Relaxed structures: KHS

In KHS, every K atom was replaced by Na or Cs. Each began in the structure of KHS, and the atoms and the lattice relaxed within its symmetry.

KHS (P21/m), relaxed in AM05 (VASP):
{"group": "P2_1/m", "cell": {"a": 4.407, "b": 4.95, "c": 6.643, "beta": 100.82}, "sites": [["H", "2e", 0.4742, 0.75, 0.1037], ["K", "2e", 0.2321, 0.25, 0.2632], ["S", "2e", 0.2572, 0.25, 0.7579]]}

KHS (P21/m), relaxed in HSE12 (our DFT code):
{"group": "P2_1/m", "cell": {"a": 4.39, "b": 4.953, "c": 6.631, "beta": 100.62}, "sites": [["H", "2e", 0.4753, 0.75, 0.1074], ["K", "2e", 0.2329, 0.25, 0.2631], ["S", "2e", 0.2569, 0.25, 0.7572]]}

NaHS (P21/m), relaxed in r2SCAN (our DFT code):
{"group": "P2_1/m", "cell": {"a": 3.91, "b": 4.451, "c": 5.939, "beta": 99.8}, "sites": [["H", "2e", 0.4506, 0.75, 0.1045], ["Na", "2e", 0.2379, 0.25, 0.2674], ["S", "2e", 0.2441, 0.25, 0.7513]]}

NaHS (P21/m), relaxed in HSE12 (our DFT code):
{"group": "P2_1/m", "cell": {"a": 3.924, "b": 4.478, "c": 5.963, "beta": 99.79}, "sites": [["H", "2e", 0.4522, 0.75, 0.1063], ["Na", "2e", 0.2333, 0.25, 0.2686], ["S", "2e", 0.2435, 0.25, 0.7513]]}

NaHS (P21/m), relaxed in LDA (CP2K):
{"group": "P2_1/m", "cell": {"a": 3.717, "b": 4.466, "c": 5.753, "beta": 99.37}, "sites": [["H", "2e", 0.4209, 0.75, 0.1108], ["Na", "2e", 0.2431, 0.25, 0.2682], ["S", "2e", 0.2412, 0.25, 0.7554]]}

CsHS (P21/m), relaxed in AM05 (VASP):
{"group": "P2_1/m", "cell": {"a": 4.933, "b": 5.377, "c": 7.311, "beta": 100.83}, "sites": [["Cs", "2e", 0.2248, 0.25, 0.262], ["H", "2e", 0.4991, 0.75, 0.1053], ["S", "2e", 0.2704, 0.25, 0.7608]]}

CsHS (P21/m), relaxed in BEEF-vdW (VASP):
{"group": "P2_1/m", "cell": {"a": 4.958, "b": 5.536, "c": 7.438, "beta": 101.2}, "sites": [["Cs", "2e", 0.225, 0.25, 0.261], ["H", "2e", 0.4973, 0.25, 0.8833], ["S", "2e", 0.2646, 0.25, 0.7561]]}

CsHS (P21/m), relaxed in HSE12 (our DFT code):
{"group": "P2_1/m", "cell": {"a": 4.907, "b": 5.401, "c": 7.306, "beta": 101.0}, "sites": [["Cs", "2e", 0.2252, 0.25, 0.2617], ["H", "2e", 0.498, 0.75, 0.1081], ["S", "2e", 0.2702, 0.25, 0.7607]]}

CsHS (P21/m), relaxed in LDA (CP2K):
{"group": "P2_1/m", "cell": {"a": 4.819, "b": 5.057, "c": 6.964, "beta": 102.93}, "sites": [["Cs", "2e", 0.2096, 0.25, 0.267], ["H", "2e", 0.4791, 0.75, 0.0714], ["S", "2e", 0.2952, 0.25, 0.7721]]}
